Relaxed structures: PbTi2SnO6

Hydrostatic pressure was applied to PbTi2SnO6. The atoms and the lattice relaxed at each pressure.

PbTi2SnO6 (P4/mmm), at 3 GPa, relaxed in PBEsol (Quantum ESPRESSO):
{"group": "P4/mmm", "cell": {"a": 3.888, "c": 7.774}, "sites": [["O", "1c", 0.5, 0.5, 0], ["O", "1d", 0.5, 0.5, 0.5], ["O", "4i", 0, 0.5, 0.2475], ["Pb", "1b", 0, 0, 0.5], ["Sn", "1a", 0, 0, 0], ["Ti", "2h", 0.5, 0.5, 0.2487]]}

PbTi2SnO6 (P4/mmm), at 6 GPa, relaxed in PBEsol (Quantum ESPRESSO):
{"group": "P4/mmm", "cell": {"a": 3.869, "c": 7.737}, "sites": [["O", "1c", 0.5, 0.5, 0], ["O", "1d", 0.5, 0.5, 0.5], ["O", "4i", 0, 0.5, 0.2474], ["Pb", "1b", 0, 0, 0.5], ["Sn", "1a", 0, 0, 0], ["Ti", "2h", 0.5, 0.5, 0.2487]]}

PbTi2SnO6 (P4/mmm), at 9 GPa, relaxed in PBEsol (Quantum ESPRESSO):
{"group": "P4/mmm", "cell": {"a": 3.852, "c": 7.703}, "sites": [["O", "1c", 0.5, 0.5, 0], ["O", "1d", 0.5, 0.5, 0.5], ["O", "4i", 0, 0.5, 0.2474], ["Pb", "1b", 0, 0, 0.5], ["Sn", "1a", 0, 0, 0], ["Ti", "2h", 0.5, 0.5, 0.2488]]}
